Sn7Ge9 (P3m1)

The starting structure is that of Ge (P6_3/mmc), with 7/16 of the Ge replaced by Sn in one ordered arrangement.

How was it computed?
Structure relaxed by r2SCAN in our DFT code. Relaxed separately: the hybrid HISS+SOC (our DFT code) and the machine-learned potential PET-OMAD-S.

Computing times, on virtual CPUs of a shared Intel Xeon server
Method | k-points | One run
r2SCAN (our DFT code) | 8×8×1 | 98 s on 2 CPUs
TM (VASP) | 8×8×1 | not given
r2SCAN+rVV10 (VASP) | 8×8×1 | not given
HSE06 (our DFT code) | 8×8×1 | 86 s on 8 CPUs
HISS+SOC (our DFT code) | 8×8×1 | 10 min on 16 CPUs
PET-OMAD-S | n/a | under 1 s on 1 CPU
One run is the wall time to compute the 16-atom cell from scratch, at fixed geometry with those k-points, plus any analysis of its bands, orbitals and charges, which differs between methods.

HISS is a doubly range-separated hybrid on PBE, with exact exchange only at middle range.

Where are the atoms?
Trigonal, P3m1 (No. 156), with a = 4.279 Å, c = 28.348 Å
Ge 1b (1/3, 2/3, 0.0170), 1a (0, 0, 0.1430), 1a (0, 0, 0.2303), 1a (0, 0, 0.3954), 1a (0, 0, 0.4831), 1b (1/3, 2/3, 0.5093), 1a (0, 0, 0.7384), 1b (1/3, 2/3, 0.7645), 1a (0, 0, 0.8910)
Sn 1b (1/3, 2/3, 0.1107), 1b (1/3, 2/3, 0.2627), 1b (1/3, 2/3, 0.3631), 1a (0, 0, 0.6447), 1b (1/3, 2/3, 0.6029), 1b (1/3, 2/3, 0.8589), 1a (0, 0, 0.9849)

What does the calculation predict?
Formation energy (eV/atom): r2SCAN gives 0.083, PET-OMAD-S gives 0.058
Volume per atom (Å³): r2SCAN gives 28.09, HISS+SOC gives 27.46, PET-OMAD-S gives 27.84
Bulk modulus (GPa): PET-OMAD-S gives 50
Highest TO phonon at Γ (cm⁻¹): r2SCAN gives 259, PET-OMAD-S gives 244

It has no band gap in r2SCAN. It has none in HSE06 or HISS+SOC either.

What is known of its stability?
At 0 K, r2SCAN finds no imaginary vibration at the zone centre, though PET-OMAD-S finds a vibration that is very soft or unstable. In r2SCAN it is unstable against its elements.